Relaxed structures: TiP

In TiP, every Ti atom was replaced by V or Ta. Each began in the structure of TiP, and the atoms and the lattice relaxed within its symmetry.

TiP (P63/mmc), relaxed in r2SCAN (our DFT code):
{"group": "P6_3/mmc", "cell": {"a": 3.497, "c": 11.685}, "sites": [["P", "2a", 0, 0, 0], ["P", "2d", "1/3", "2/3", 0.75], ["Ti", "4f", "1/3", "2/3", 0.1165]]}

TiP (P63/mmc), relaxed in LDA (VASP):
{"group": "P6_3/mmc", "cell": {"a": 3.433, "c": 11.536}, "sites": [["P", "2a", 0, 0, 0], ["P", "2d", "1/3", "2/3", 0.75], ["Ti", "4f", "1/3", "2/3", 0.1162]]}

TiP (P63/mmc), relaxed in r2SCAN+SOC (our DFT code):
{"group": "P6_3/mmc", "cell": {"a": 3.497, "c": 11.685}, "sites": [["P", "2a", 0, 0, 0], ["P", "2d", "1/3", "2/3", 0.75], ["Ti", "4f", "1/3", "2/3", 0.1165]]}

VP (P63/mmc), unstable to distortion according to a learned potential, relaxed in r2SCAN (our DFT code):
{"group": "P6_3/mmc", "cell": {"a": 3.378, "c": 11.075}, "sites": [["P", "2a", 0, 0, 0], ["P", "2d", "1/3", "2/3", 0.75], ["V", "4f", "1/3", "2/3", 0.1162]]}

VP (P63/mmc), unstable to distortion according to a learned potential, relaxed in PBEsol (our DFT code):
{"group": "P6_3/mmc", "cell": {"a": 3.336, "c": 11.064}, "sites": [["P", "2a", 0, 0, 0], ["P", "2d", "1/3", "2/3", 0.75], ["V", "4f", "1/3", "2/3", 0.1174]]}

VP (P63/mmc), unstable to distortion according to a learned potential, relaxed in LDA (VASP):
{"group": "P6_3/mmc", "cell": {"a": 3.325, "c": 10.976}, "sites": [["P", "2a", 0, 0, 0], ["P", "2d", "1/3", "2/3", 0.75], ["V", "4f", "1/3", "2/3", 0.1172]]}

VP (P63/mmc), unstable to distortion according to a learned potential, relaxed in r2SCAN+SOC (our DFT code):
{"group": "P6_3/mmc", "cell": {"a": 3.378, "c": 11.08}, "sites": [["P", "2a", 0, 0, 0], ["P", "2d", "1/3", "2/3", 0.75], ["V", "4f", "1/3", "2/3", 0.1163]]}

TaP (P63/mmc), unstable to distortion according to a learned potential, relaxed in r2SCAN (our DFT code) (doubtful):
{"group": "P6_3/mmc", "cell": {"a": 3.386, "c": 12.822}, "sites": [["P", "2a", 0, 0, 0], ["P", "2d", "1/3", "2/3", 0.75], ["Ta", "4f", "1/3", "2/3", 0.1246]]}

TaP (P63/mmc), unstable to distortion according to a learned potential, relaxed in PBEsol (our DFT code):
{"group": "P6_3/mmc", "cell": {"a": 3.315, "c": 13.079}, "sites": [["P", "2a", 0, 0, 0], ["P", "2d", "1/3", "2/3", 0.75], ["Ta", "4f", "1/3", "2/3", 0.1256]]}

TaP (P63/mmc), unstable to distortion according to a learned potential, relaxed in LDA (VASP):
{"group": "P6_3/mmc", "cell": {"a": 3.304, "c": 13.024}, "sites": [["P", "2a", 0, 0, 0], ["P", "2d", "1/3", "2/3", 0.75], ["Ta", "4f", "1/3", "2/3", 0.1255]]}

TaP (P63/mmc), unstable to distortion according to a learned potential, relaxed in r2SCAN+SOC (our DFT code):
{"group": "P6_3/mmc", "cell": {"a": 3.386, "c": 12.822}, "sites": [["P", "2a", 0, 0, 0], ["P", "2d", "1/3", "2/3", 0.75], ["Ta", "4f", "1/3", "2/3", 0.1248]]}

VP (P63/mmc), held on the lattice of TiP, relaxed in r2SCAN (our DFT code):
{"group": "P6_3/mmc", "cell": {"a": 3.497, "c": 11.686}, "sites": [["P", "2a", 0, 0, 0], ["P", "2d", "1/3", "2/3", 0.75], ["V", "4f", "1/3", "2/3", 0.1171]]}

VP (P63/mmc), held on the lattice of TiP, relaxed in PBEsol (our DFT code):
{"group": "P6_3/mmc", "cell": {"a": 3.454, "c": 11.608}, "sites": [["P", "2a", 0, 0, 0], ["P", "2d", "1/3", "2/3", 0.75], ["V", "4f", "1/3", "2/3", 0.1182]]}

VP (P63/mmc), held on the lattice of TiP, relaxed in LDA (VASP):
{"group": "P6_3/mmc", "cell": {"a": 3.433, "c": 11.536}, "sites": [["P", "2a", 0, 0, 0], ["P", "2d", "1/3", "2/3", 0.75], ["V", "4f", "1/3", "2/3", 0.1182]]}

VP (P63/mmc), held on the lattice of TiP, relaxed in r2SCAN+SOC (our DFT code):
{"group": "P6_3/mmc", "cell": {"a": 3.497, "c": 11.684}, "sites": [["P", "2a", 0, 0, 0], ["P", "2d", "1/3", "2/3", 0.75], ["V", "4f", "1/3", "2/3", 0.1172]]}
